Computed properties of PbIn4Te7 (P-3m1)

This crystal was modelled from PbBi4Te7 (P-3m1) by replacing Bi by In.

Method
PBE+D3(BJ): plane-wave DFT (VASP), gave the structure
r2SCAN: meta-GGA DFT (VASP), at the PBE+D3(BJ) geometry

Computing times, on virtual CPUs of a shared server
Method | k-points | One run
PBE+D3(BJ) (VASP) | 9×9×2 | 4.3 min on 2 CPUs
r2SCAN (VASP) | 9×9×2 | 17 min on 6 CPUs
One run is the wall time to compute the 12-atom cell from scratch, at fixed geometry with those k-points, plus any analysis of its bands, orbitals and charges, which differs between methods.

The density of states is a broadened average over interpolated bands, and can be 20% or more from the value at the Fermi level itself.

Structure
The crystal is trigonal (P-3m1). Its primitive cell in extended XYZ format, in Å:
12
Lattice="2.1579 -3.7377 0 2.1579 3.7377 0 0 0 22.8248" pbc="T T T"
Te 2.158 1.246 14.83
Te 2.158 -1.246 2.006
Te 0 0 5.406
Te 2.158 -1.246 7.995
Te 2.158 1.246 20.819
Te 0 0 11.412
Te 0 0 17.419
Pb 0 0 0
In 2.158 -1.246 18.909
In 2.158 1.246 9.503
In 2.158 1.246 3.916
In 2.158 -1.246 13.321

Properties
Method | Formation energy (eV/atom) | Volume per atom (Å³) | Density of states within 0.4 eV of E_F (states/eV per atom)
PBE+D3(BJ) | −0.258 | 30.68 | 0.33
r2SCAN | n/a | n/a | 0.26

It has no band gap in PBE+D3(BJ), and the states at the Fermi level are mainly Te p.